Tetragonal Mg2LaAg2 from first principles

Mg2LaAg2 was derived from Mg2LaPt2 (I4/mmm) by replacing Pt by Ag.

The geometry is from r2SCAN (our DFT code, 500 eV cutoff) under symmetry constraints. Values from the hybrid HSE06 (our DFT code) follow a separate relaxation.

Computing times, on virtual CPUs of a shared Intel Xeon server
Method | k-points | One run
r2SCAN (our DFT code) | 10×10×10 | 1.8 min on 1 CPU
SCAN+rVV10 (VASP) | 10×10×10 | not given
r2SCAN+SOC (our DFT code) | 10×10×10 | 2.1 min on 2 CPUs
HSE06 (our DFT code) | 8×8×8 | 82 s on 8 CPUs
HSE03 (our DFT code) | 8×8×8 | 63 s on 8 CPUs
One run is the wall time to compute the 5-atom cell from scratch, at fixed geometry with those k-points, plus any analysis of its bands, orbitals and charges, which differs between methods.

The plasma energy is the unscreened one, from the bands' slopes on the Fermi surface, which was sampled on a fine grid of its own, and not on the k-mesh. It is not the plasmon's energy, which is shifted by transitions between bands. Among metals that have been measured, Drude fits to optical data mostly come within 10% of such values for simple and noble metals. They are up to about 40% lower for transition metals and their compounds, and lower still for strongly correlated ones. The mean over directions is a root mean square. The resistivity is only the part that phonons cause in a perfect, ordered crystal, by the Boltzmann equation with harmonic phonons and no thermal expansion. In tests, half of 74 compounds measured 1.1 to 2 times r2SCAN's value, or 1.2 to 2.1 times PBEsol's, in part from their defects. A quarter measured more, carbides often several times as much, and a few about a third less than was computed. The mean over directions is the inverse of the mean conductivity, and is near a polycrystal's value. HSE06 tends to make a metal's bands too wide and its moments too large, so a GGA is often nearer to measurement.

The crystal is tetragonal (I4/mmm). Its primitive cell in fractional coordinates:
a, b, c = 4.306, 4.306, 7.123 Å; α, β, γ = 107.59°, 72.41°, 90°
Mg 0.75 0.75 0.5
Mg 0.25 0.25 0.5
La 0 0 0
Ag 0.3918 0.6082 0.2163
Ag 0.6082 0.3918 0.7837

Property | r2SCAN | HSE06
Formation energy (eV/atom) | −0.238 | −0.243
Volume per atom (Å³) | 23.88 | 24.24
Resistivity from phonons at 300 K (mean over directions), in μΩ cm | 18.8 | n/a
Drude plasma energy (mean over directions), in eV | 5.30 | n/a

It has no band gap in r2SCAN. It has none in HSE06 or HSE03 either.

At 0 K, r2SCAN finds no imaginary vibration in a supercell of 135 atoms.